Relaxed structures: Sc4Ru2PdGa

Films of Sc4Ru2PdGa with (11-20) faces were cut to different thicknesses. Each has the bulk's composition, and bare surfaces. Indices refer to the conventional cell of the ordered crystal (R-3m). On the cubic axes of the simpler crystal in which Ga and Pd aren't told apart, (11-20) is of the type {110}. The in-plane lattice was held at the bulk's, and all atoms relaxed.

The (11-20) surface of Sc4Ru2PdGa (R-3m), 4.5 Å film, relaxed in r2SCAN:
16
Lattice="7.9883 -0.0007 0 -2.6293 7.4909 0 0 0 15.2727" pbc="T T F"
Sc 4.041 2.884 6.298
Sc 1.318 4.607 6.298
Sc 6.742 0.953 6.471
Sc -1.383 6.537 6.471
Pd -1.315 3.745 6.62
Ga 3.994 0 6.675
Ru 1.482 1.994 6.979
Ru 3.877 5.496 6.979
Ru 5.192 1.75 8.294
Ru 0.167 5.74 8.294
Ga 2.68 3.745 8.598
Pd 0 0 8.653
Sc -0.069 2.792 8.801
Sc 5.428 4.699 8.801
Sc 2.632 0.861 8.975
Sc 2.727 6.629 8.975

The (11-20) surface of Sc4Ru2PdGa (R-3m), 4.5 Å film, relaxed in PBEsol:
16
Lattice="7.9232 -0.0002 0 -2.6074 7.4284 0 0 0 15.2727" pbc="T T F"
Sc 4.01 2.873 6.296
Sc 1.306 4.556 6.296
Sc 6.693 0.951 6.469
Sc -1.377 6.477 6.469
Pd -1.304 3.714 6.636
Ga 3.962 0 6.684
Ru 1.468 1.965 6.985
Ru 3.848 5.463 6.985
Ru 5.152 1.749 8.288
Ru 0.164 5.679 8.288
Pd 0 0 8.636
Ga 2.658 3.714 8.589
Sc -0.073 2.763 8.804
Sc 5.389 4.665 8.804
Sc 2.61 0.841 8.977
Sc 2.706 6.587 8.977

The (11-20) surface of Sc4Ru2PdGa (R-3m), 6.8 Å film, relaxed in r2SCAN:
24
Lattice="7.9883 -0.0007 0 -2.6293 7.4909 0 0 0 17.5453" pbc="T T F"
Sc 4.035 2.892 6.404
Sc 1.324 4.598 6.404
Ga 3.994 0 6.459
Sc 6.731 0.981 6.503
Sc -1.372 6.509 6.503
Pd -1.315 3.745 6.635
Ru 1.458 1.909 6.68
Ru 3.901 5.581 6.68
Pd 0 0 8.773
Sc 2.629 0.946 8.773
Ru 5.305 1.818 8.773
Sc 0.023 2.812 8.773
Ga 2.68 3.745 8.773
Sc 5.336 4.678 8.773
Ru 0.054 5.672 8.773
Sc 2.73 6.544 8.773
Ru 1.458 1.909 10.866
Pd -1.315 3.745 10.91
Ru 3.901 5.581 10.866
Sc 6.731 0.981 11.042
Sc -1.372 6.509 11.042
Ga 3.994 0 11.086
Sc 4.035 2.892 11.142
Sc 1.324 4.598 11.142

The (11-20) surface of Sc4Ru2PdGa (R-3m), 6.8 Å film, relaxed in PBEsol:
24
Lattice="7.9232 -0.0002 0 -2.6074 7.4284 0 0 0 17.5453" pbc="T T F"
Sc 4.006 2.872 6.419
Sc 1.31 4.556 6.419
Ga 3.962 0 6.476
Sc 6.683 0.975 6.515
Sc -1.367 6.453 6.515
Pd -1.304 3.714 6.646
Ru 1.447 1.891 6.706
Ru 3.868 5.537 6.706
Pd 0 0 8.773
Sc 2.614 0.93 8.773
Ru 5.27 1.81 8.773
Sc 0.022 2.786 8.773
Ga 2.658 3.714 8.773
Sc 5.294 4.642 8.773
Ru 0.046 5.618 8.773
Sc 2.702 6.498 8.773
Ru 1.447 1.891 10.839
Ru 3.868 5.537 10.839
Pd -1.304 3.714 10.899
Sc 6.683 0.975 11.03
Sc -1.367 6.453 11.03
Ga 3.962 0 11.069
Sc 4.006 2.872 11.127
Sc 1.31 4.556 11.127

The (11-20) surface of Sc4Ru2PdGa (R-3m), 9.1 Å film, relaxed in r2SCAN:
32
Lattice="7.9883 -0.0007 0 -2.6293 7.4909 0 0 0 19.818" pbc="T T F"
Sc 4.04 2.883 6.326
Sc 1.319 4.608 6.326
Ga 3.994 0 6.53
Sc 6.739 0.956 6.475
Sc -1.38 6.534 6.475
Pd -1.315 3.745 6.623
Ru 1.445 1.917 6.753
Ru 3.914 5.574 6.753
Ru 5.296 1.831 8.644
Ga 2.68 3.745 8.587
Ru 0.063 5.659 8.644
Pd 0 0 8.771
Sc 2.635 0.929 8.819
Sc 0.009 2.804 8.78
Sc 5.35 4.686 8.78
Sc 2.724 6.561 8.819
Sc 6.665 0.941 11.038
Sc 4.038 2.816 10.999
Pd -1.315 3.745 11.047
Sc 1.321 4.675 10.999
Sc -1.306 6.549 11.038
Ga 3.994 0 11.231
Ru 1.378 1.913 11.174
Ru 3.981 5.577 11.174
Ru 5.228 1.828 13.065
Ru 0.131 5.662 13.065
Pd 0 0 13.195
Sc -0.066 2.788 13.343
Ga 2.68 3.745 13.288
Sc 5.425 4.702 13.343
Sc 2.634 0.862 13.492
Sc 2.725 6.628 13.492

The (11-20) surface of Sc4Ru2PdGa (R-3m), 9.1 Å film, relaxed in PBEsol:
32
Lattice="7.9232 -0.0002 0 -2.6074 7.4284 0 0 0 19.818" pbc="T T F"
Sc 4.013 2.86 6.344
Sc 1.303 4.568 6.344
Sc 6.686 0.951 6.498
Sc -1.37 6.477 6.498
Ga 3.962 0 6.566
Pd -1.304 3.714 6.646
Ru 1.434 1.901 6.788
Ru 3.882 5.527 6.788
Ru 5.258 1.82 8.65
Ga 2.658 3.714 8.584
Ru 0.058 5.609 8.65
Pd 0 0 8.773
Sc 2.616 0.919 8.837
Sc 0.008 2.78 8.792
Sc 5.308 4.648 8.792
Sc 2.7 6.51 8.837
Sc 6.612 0.934 11.026
Sc 4.004 2.795 10.981
Pd -1.304 3.714 11.045
Sc 1.312 4.633 10.981
Sc -1.296 6.494 11.026
Ga 3.962 0 11.234
Ru 1.361 1.894 11.168
Ru 3.955 5.534 11.168
Ru 5.186 1.813 13.03
Ru 0.13 5.615 13.03
Pd 0 0 13.172
Sc -0.067 2.763 13.32
Ga 2.658 3.714 13.252
Sc 5.383 4.665 13.32
Sc 2.607 0.854 13.474
Sc 2.709 6.575 13.474

The (11-20) surface of Sc4Ru2PdGa (R-3m), 11.4 Å film, relaxed in r2SCAN:
40
Lattice="7.9883 -0.0007 0 -2.6293 7.4909 0 0 0 22.0906" pbc="T T F"
Sc 4.051 2.888 6.343
Sc 1.308 4.602 6.343
Ga 3.994 0 6.496
Sc 6.743 0.975 6.471
Sc -1.384 6.515 6.471
Pd -1.315 3.745 6.612
Ru 1.437 1.911 6.716
Ru 3.922 5.579 6.716
Ga 2.68 3.745 8.625
Ru 5.297 1.839 8.709
Ru 0.062 5.651 8.709
Pd 0 0 8.767
Sc 2.625 0.936 8.766
Sc 0.007 2.813 8.766
Sc 5.352 4.677 8.766
Sc 2.734 6.554 8.766
Ga 3.994 0 11.045
Sc 6.671 0.951 11.045
Ru 1.366 1.88 11.045
Sc 4.012 2.83 11.045
Pd -1.315 3.745 11.045
Sc 1.347 4.661 11.045
Ru 3.993 5.611 11.045
Sc -1.312 6.539 11.045
Pd 0 0 13.323
Sc 2.625 0.936 13.324
Sc 0.007 2.813 13.325
Sc 5.352 4.677 13.325
Sc 2.734 6.554 13.324
Ru 5.297 1.839 13.382
Ru 0.062 5.651 13.382
Ga 2.68 3.745 13.466
Ru 1.437 1.911 15.375
Ru 3.922 5.579 15.375
Pd -1.315 3.745 15.479
Ga 3.994 0 15.595
Sc 6.743 0.975 15.619
Sc -1.384 6.515 15.619
Sc 4.051 2.888 15.747
Sc 1.308 4.602 15.747

The (11-20) surface of Sc4Ru2PdGa (R-3m), 11.4 Å film, relaxed in PBEsol:
40
Lattice="7.9232 -0.0002 0 -2.6074 7.4284 0 0 0 22.0906" pbc="T T F"
Sc 4.02 2.865 6.371
Sc 1.296 4.563 6.371
Ga 3.962 0 6.531
Sc 6.688 0.967 6.505
Sc -1.372 6.461 6.505
Pd -1.304 3.714 6.649
Ru 1.424 1.898 6.762
Ru 3.892 5.53 6.762
Ga 2.658 3.714 8.634
Ru 5.258 1.826 8.728
Ru 0.058 5.602 8.728
Pd 0 0 8.782
Sc 2.607 0.925 8.789
Sc 0.006 2.79 8.79
Sc 5.309 4.639 8.79
Sc 2.709 6.503 8.789
Ga 3.962 0 11.045
Sc 6.617 0.944 11.045
Ru 1.354 1.862 11.045
Sc 3.979 2.807 11.045
Pd -1.304 3.714 11.045
Sc 1.337 4.621 11.045
Ru 3.962 5.567 11.045
Sc -1.301 6.484 11.045
Pd 0 0 13.308
Sc 2.607 0.925 13.302
Sc 0.006 2.79 13.301
Sc 5.309 4.639 13.301
Sc 2.709 6.503 13.302
Ru 5.258 1.826 13.362
Ru 0.058 5.602 13.362
Ga 2.658 3.714 13.457
Ru 1.424 1.898 15.329
Ru 3.892 5.53 15.329
Pd -1.304 3.714 15.442
Ga 3.962 0 15.56
Sc 6.688 0.967 15.585
Sc -1.372 6.461 15.585
Sc 4.02 2.865 15.719
Sc 1.296 4.563 15.719
